Relaxed structures: Zr2Ni2Sn

One point defect at a time was put into Zr2Ni2Sn: Ni vacancy; Sn vacancy. The perfect cell has 40 atoms. Its lattice was held, and the atoms relaxed.

Zr2Ni2Sn (P42/mnm), relaxed in r2SCAN:
{"group": "P4_2/mnm", "cell": {"a": 7.065, "c": 6.825}, "sites": [["Ni", "8j", 0.1259, 0.8741, 0.2854], ["Sn", "4d", 0, 0.5, 0.25], ["Zr", "4f", 0.1551, 0.1551, 0], ["Zr", "4g", 0.182, 0.182, 0.5]]}

Zr2Ni2Sn (P42/mnm), relaxed in PBEsol:
{"group": "P4_2/mnm", "cell": {"a": 7.021, "c": 6.753}, "sites": [["Ni", "8j", 0.1257, 0.8743, 0.2859], ["Sn", "4d", 0, 0.5, 0.25], ["Zr", "4f", 0.1547, 0.1547, 0], ["Zr", "4g", 0.1834, 0.1834, 0.5]]}

A neutral Ni vacancy in Zr2Ni2Sn (P42/mnm), 40-atom cell, relaxed in r2SCAN:
39
Lattice="7.0647 0 6.8254 0 7.0647 6.8254 -7.0647 0 6.8254" pbc="T T T"
Ni -0.858 0.907 1.925
Zr 1.272 1.272 3.447
Ni -0.893 0.892 4.901
Sn -3.536 0.005 5.106
Sn -0.018 3.529 5.147
Ni 2.641 2.641 5.3
Zr 1.092 1.092 6.832
Zr -5.897 1.168 6.827
Zr -2.314 2.252 6.841
Zr -1.074 5.99 6.833
Ni 2.641 2.641 8.28
Ni -2.672 4.393 8.302
Sn -0.008 3.534 8.516
Ni -0.914 0.883 8.752
Ni 0.907 6.206 8.751
Zr 1.264 1.264 10.208
Zr 4.637 2.434 10.235
Zr 2.434 4.637 10.235
Zr -1.27 5.795 10.235
Zr -2.416 2.443 10.251
Zr -4.622 4.649 10.251
Ni -0.876 0.902 11.73
Ni 0.892 6.172 11.726
Sn 0.005 3.529 11.931
Sn 3.529 7.047 11.972
Ni 2.641 2.641 12.05
Ni -2.645 4.42 12.186
Ni 4.414 4.414 12.22
Zr -2.257 2.259 13.646
Zr -4.806 4.808 13.646
Zr -1.105 5.96 13.64
Zr 2.252 4.751 13.666
Ni -2.64 4.424 15.133
Sn 3.534 7.056 15.342
Sn -0.019 3.538 15.388
Sn -3.526 7.046 15.388
Ni 0.883 6.151 15.578
Zr -1.283 5.782 17.092
Ni 0.902 6.188 18.555

A neutral Ni vacancy in Zr2Ni2Sn (P42/mnm), 40-atom cell, relaxed in PBEsol:
39
Lattice="7.0208 0 6.7531 0 7.0208 6.7531 -7.0208 0 6.7531" pbc="T T T"
Ni -0.852 0.899 1.905
Zr 1.281 1.281 3.401
Ni -0.884 0.886 4.847
Sn -3.513 0 5.051
Sn -0.019 3.506 5.092
Ni 2.626 2.626 5.255
Zr 1.085 1.085 6.759
Zr -5.851 1.17 6.761
Zr -2.291 2.226 6.769
Zr -1.067 5.954 6.761
Ni 2.626 2.626 8.199
Ni -2.654 4.367 8.211
Sn -0.009 3.509 8.428
Ni -0.906 0.876 8.661
Ni 0.899 6.169 8.658
Zr 1.263 1.263 10.104
Zr -2.407 2.425 10.141
Zr 4.61 2.417 10.126
Zr -4.596 4.614 10.141
Zr 2.417 4.61 10.126
Zr -1.272 5.749 10.123
Ni -0.87 0.894 11.605
Ni 0.886 6.137 11.6
Sn 0 3.508 11.804
Sn 3.506 7.002 11.845
Ni 2.629 2.629 11.921
Ni -2.631 4.39 12.055
Ni 4.385 4.385 12.092
Zr -2.234 2.234 13.502
Zr 2.226 4.73 13.522
Zr -4.787 4.787 13.502
Zr -1.097 5.924 13.494
Ni -2.626 4.395 14.969
Sn -0.016 3.517 15.223
Sn -3.504 7.005 15.223
Sn 3.509 7.012 15.181
Ni 0.876 6.115 15.414
Zr -1.285 5.736 16.91
Ni 0.894 6.151 18.358

A neutral Sn vacancy in Zr2Ni2Sn (P42/mnm), 40-atom cell, relaxed in r2SCAN:
{"group": "I-4", "cell": {"a": 9.991, "c": 13.651}, "sites": [["Ni", "8g", 0.1216, 0.7496, 0.5176], ["Ni", "8g", 0.1244, 0.7481, 0.7313], ["Ni", "8g", 0.1245, 0.7492, 0.2323], ["Ni", "8g", 0.1273, 0.7444, 0.0166], ["Sn", "2b", 0, 0, 0.5], ["Sn", "2c", 0, 0.5, 0.25], ["Sn", "2d", 0, 0.5, 0.75], ["Sn", "4e", 0, 0, 0.2442], ["Sn", "4f", 0, 0.5, 0.5003], ["Zr", "8g", 0.0672, 0.2457, 0.8786], ["Zr", "8g", 0.0683, 0.2482, 0.3744], ["Zr", "8g", 0.093, 0.2472, 0.1235], ["Zr", "8g", 0.0956, 0.249, 0.6262]]}

A neutral Sn vacancy in Zr2Ni2Sn (P42/mnm), 40-atom cell, relaxed in PBEsol:
{"group": "I-4", "cell": {"a": 9.929, "c": 13.506}, "sites": [["Ni", "8g", 0.1222, 0.7494, 0.5178], ["Ni", "8g", 0.1246, 0.7482, 0.7311], ["Ni", "8g", 0.1248, 0.7493, 0.2323], ["Ni", "8g", 0.1272, 0.7447, 0.0168], ["Sn", "2b", 0, 0, 0.5], ["Sn", "2c", 0, 0.5, 0.25], ["Sn", "2d", 0, 0.5, 0.75], ["Sn", "4e", 0, 0, 0.2445], ["Sn", "4f", 0, 0.5, 0.5005], ["Zr", "8g", 0.0655, 0.2453, 0.8785], ["Zr", "8g", 0.0667, 0.2483, 0.3745], ["Zr", "8g", 0.093, 0.2469, 0.1236], ["Zr", "8g", 0.0957, 0.2489, 0.6262]]}
